Relaxed structures: Ag5Al2

In Ag5Al2, every Ag atom was replaced by Li, Zn, Cd or Hg. Each began in the structure of Ag5Al2, and the atoms and the lattice relaxed within its symmetry.

Ag5Al2 (C2/c), relaxed in PBEsol (GPAW):
{"group": "C2/c", "cell": {"a": 12.6, "b": 4.935, "c": 7.32, "beta": 94.15}, "sites": [["Ag", "4e", 0, 0.1831, 0.25], ["Ag", "8f", 0.1353, 0.1749, 0.9604], ["Ag", "8f", 0.2156, 0.3341, 0.3211], ["Al", "8f", 0.0766, 0.3277, 0.605]]}

Li5Al2 (C2/c), unstable to distortion according to a learned potential, relaxed in r2SCAN (VASP):
{"group": "C2/c", "cell": {"a": 12.608, "b": 5.144, "c": 7.297, "beta": 92.34}, "sites": [["Al", "8f", 0.0689, 0.3572, 0.6078], ["Li", "4e", 0, 0.1502, 0.25], ["Li", "8f", 0.1322, 0.1586, 0.9594], ["Li", "8f", 0.219, 0.3519, 0.3324]]}

Li5Al2 (C2/c), unstable to distortion according to a learned potential, relaxed in PBEsol (GPAW):
{"group": "C2/c", "cell": {"a": 12.645, "b": 5.132, "c": 7.297, "beta": 92.47}, "sites": [["Al", "8f", 0.0689, 0.3546, 0.6077], ["Li", "4e", 0, 0.1497, 0.25], ["Li", "8f", 0.1338, 0.1585, 0.9608], ["Li", "8f", 0.2174, 0.3484, 0.3302]]}

Zn5Al2 (C2/c), relaxed in PBEsol (GPAW):
{"group": "C2/c", "cell": {"a": 12.097, "b": 4.68, "c": 7.404, "beta": 91.62}, "sites": [["Al", "8f", 0.0728, 0.3311, 0.8958], ["Zn", "4e", 0, 0.1698, 0.25], ["Zn", "8f", 0.1443, 0.1661, 0.54], ["Zn", "8f", 0.2143, 0.3337, 0.1809]]}

Cd5Al2 (C2/c), relaxed in PBEsol (GPAW):
{"group": "C2/c", "cell": {"a": 13.396, "b": 5.186, "c": 8.076, "beta": 92.48}, "sites": [["Al", "8f", 0.0666, 0.3365, 0.8915], ["Cd", "4e", 0, 0.1722, 0.25], ["Cd", "8f", 0.139, 0.1702, 0.54], ["Cd", "8f", 0.2164, 0.3328, 0.1714]]}

Hg5Al2 (C2/c), unstable to distortion according to a learned potential, relaxed in PBEsol (GPAW):
{"group": "C2/c", "cell": {"a": 17.202, "b": 6.11, "c": 6.084, "beta": 102.58}, "sites": [["Al", "8f", 0.1274, 0.3796, 0.0388], ["Hg", "4e", 0, 0.4453, 0.25], ["Hg", "8f", 0.092, 0.0142, 0.3044], ["Hg", "8f", 0.2276, 0.2947, 0.7217]]}

Cd5Al2 (C2/c), held on the lattice of Ag5Al2, relaxed in r2SCAN (VASP):
{"group": "C2/c", "cell": {"a": 12.705, "b": 4.973, "c": 7.376, "beta": 94.32}, "sites": [["Al", "8f", 0.0665, 0.3408, 0.6098], ["Cd", "4e", 0, 0.1729, 0.25], ["Cd", "8f", 0.1391, 0.1674, 0.9617], ["Cd", "8f", 0.2151, 0.338, 0.3241]]}

Cd5Al2 (C2/c), held on the lattice of Ag5Al2, relaxed in PBEsol (GPAW):
{"group": "C2/c", "cell": {"a": 12.599, "b": 4.935, "c": 7.32, "beta": 94.15}, "sites": [["Al", "8f", 0.0673, 0.3384, 0.6091], ["Cd", "4e", 0, 0.1725, 0.25], ["Cd", "8f", 0.1399, 0.1677, 0.9615], ["Cd", "8f", 0.2147, 0.3363, 0.3241]]}
